Relaxed structures: Sn2Ge3Si3

In Sn2Ge3Si3, every Ge atom was replaced by C or Pb. Each began in the structure of Sn2Ge3Si3, and the atoms and the lattice relaxed within its symmetry.

Sn2Ge3Si3 (Amm2), relaxed in PBEsol (VASP):
{"group": "Amm2", "cell": {"a": 4.103, "b": 8.174, "c": 11.639}, "sites": [["Ge", "2a", 0, 0, 0.6342], ["Ge", "2b", 0.5, 0, 0.2497], ["Ge", "2b", 0.5, 0, 0.7527], ["Si", "2a", 0, 0, 0.1345], ["Si", "4e", 0.5, 0.2498, 0.3659], ["Sn", "4d", 0, 0.2473, 0.9985]]}

Sn2Ge3Si3 (Amm2), relaxed in SCAN+rVV10 (VASP):
{"group": "Amm2", "cell": {"a": 4.091, "b": 8.152, "c": 11.613}, "sites": [["Ge", "2a", 0, 0, 0.6345], ["Ge", "2b", 0.5, 0, 0.2494], ["Ge", "2b", 0.5, 0, 0.7526], ["Si", "2a", 0, 0, 0.1345], ["Si", "4e", 0.5, 0.2497, 0.3656], ["Sn", "4d", 0, 0.2478, 0.9989]]}

Sn2Ge3Si3 (Amm2), relaxed in revTPSS (VASP):
{"group": "Amm2", "cell": {"a": 4.123, "b": 8.211, "c": 11.703}, "sites": [["Ge", "2a", 0, 0, 0.634], ["Ge", "2b", 0.5, 0, 0.2498], ["Ge", "2b", 0.5, 0, 0.7527], ["Si", "2a", 0, 0, 0.1346], ["Si", "4e", 0.5, 0.2498, 0.3659], ["Sn", "4d", 0, 0.2474, 0.9986]]}

Sn2Ge3Si3 (Amm2), relaxed in AM05 (SIESTA):
{"group": "Amm2", "cell": {"a": 4.126, "b": 8.224, "c": 11.708}, "sites": [["Ge", "2a", 0, 0, 0.6338], ["Ge", "2b", 0.5, 0, 0.2498], ["Ge", "2b", 0.5, 0, 0.7527], ["Si", "2a", 0, 0, 0.1342], ["Si", "4e", 0.5, 0.2499, 0.3662], ["Sn", "4d", 0, 0.2471, 0.9985]]}

Sn2C3Si3 (Amm2), unstable to distortion according to a learned potential, relaxed in PBEsol (VASP):
{"group": "Amm2", "cell": {"a": 2.81, "b": 7.449, "c": 11.473}, "sites": [["C", "2a", 0, 0, 0.6606], ["C", "2b", 0.5, 0, 0.269], ["C", "2b", 0.5, 0, 0.7257], ["Si", "2a", 0, 0, 0.1677], ["Si", "4e", 0.5, 0.2461, 0.8109], ["Sn", "4d", 0, 0.2287, 0.5276]]}

Sn2C3Si3 (Amm2), unstable to distortion according to a learned potential, relaxed in SCAN+rVV10 (VASP):
{"group": "Amm2", "cell": {"a": 2.811, "b": 7.397, "c": 11.584}, "sites": [["C", "2a", 0, 0, 0.6599], ["C", "2b", 0.5, 0, 0.2676], ["C", "2b", 0.5, 0, 0.7263], ["Si", "2a", 0, 0, 0.1689], ["Si", "4e", 0.5, 0.2456, 0.8115], ["Sn", "4d", 0, 0.2308, 0.5272]]}

Sn2C3Si3 (Amm2), unstable to distortion according to a learned potential, relaxed in revTPSS (VASP):
{"group": "Amm2", "cell": {"a": 2.811, "b": 7.521, "c": 11.335}, "sites": [["C", "2a", 0, 0, 0.6575], ["C", "2b", 0.5, 0, 0.2743], ["C", "2b", 0.5, 0, 0.7253], ["Si", "2a", 0, 0, 0.1716], ["Si", "4e", 0.5, 0.2451, 0.8084], ["Sn", "4d", 0, 0.2324, 0.5273]]}

Sn2C3Si3 (Amm2), unstable to distortion according to a learned potential, relaxed in AM05 (SIESTA):
{"group": "Amm2", "cell": {"a": 2.828, "b": 7.527, "c": 11.331}, "sites": [["C", "2a", 0, 0, 0.657], ["C", "2b", 0.5, 0, 0.273], ["C", "2b", 0.5, 0, 0.725], ["Si", "2a", 0, 0, 0.1701], ["Si", "4e", 0.5, 0.2453, 0.8099], ["Sn", "4d", 0, 0.2327, 0.5275]]}

Sn2Pb3Si3 (Amm2), relaxed in PBEsol (VASP):
{"group": "Amm2", "cell": {"a": 4.337, "b": 8.936, "c": 12.737}, "sites": [["Pb", "2a", 0, 0, 0.6166], ["Pb", "2b", 0.5, 0, 0.2496], ["Pb", "2b", 0.5, 0, 0.7683], ["Si", "2a", 0, 0, 0.1204], ["Si", "4e", 0.5, 0.2487, 0.3782], ["Sn", "4d", 0, 0.2327, 0.9943]]}

Sn2Pb3Si3 (Amm2), relaxed in SCAN+rVV10 (VASP):
{"group": "Amm2", "cell": {"a": 4.365, "b": 8.865, "c": 12.585}, "sites": [["Pb", "2a", 0, 0, 0.6168], ["Pb", "2b", 0.5, 0, 0.2513], ["Pb", "2b", 0.5, 0, 0.7639], ["Si", "2a", 0, 0, 0.1232], ["Si", "4e", 0.5, 0.2491, 0.8783], ["Sn", "4d", 0, 0.2327, 0.9941]]}

Sn2Pb3Si3 (Amm2), relaxed in revTPSS (VASP):
{"group": "Amm2", "cell": {"a": 4.353, "b": 9.005, "c": 12.844}, "sites": [["Pb", "2a", 0, 0, 0.6165], ["Pb", "2b", 0.5, 0, 0.2496], ["Pb", "2b", 0.5, 0, 0.7676], ["Si", "2a", 0, 0, 0.1194], ["Si", "4e", 0.5, 0.2487, 0.3788], ["Sn", "4d", 0, 0.2328, 0.9946]]}

Sn2Pb3Si3 (Amm2), relaxed in AM05 (SIESTA):
{"group": "Amm2", "cell": {"a": 4.375, "b": 8.989, "c": 12.81}, "sites": [["Pb", "2a", 0, 0, 0.6168], ["Pb", "2b", 0.5, 0, 0.2496], ["Pb", "2b", 0.5, 0, 0.7677], ["Si", "2a", 0, 0, 0.1205], ["Si", "4e", 0.5, 0.2491, 0.3785], ["Sn", "4d", 0, 0.2328, 0.9942]]}
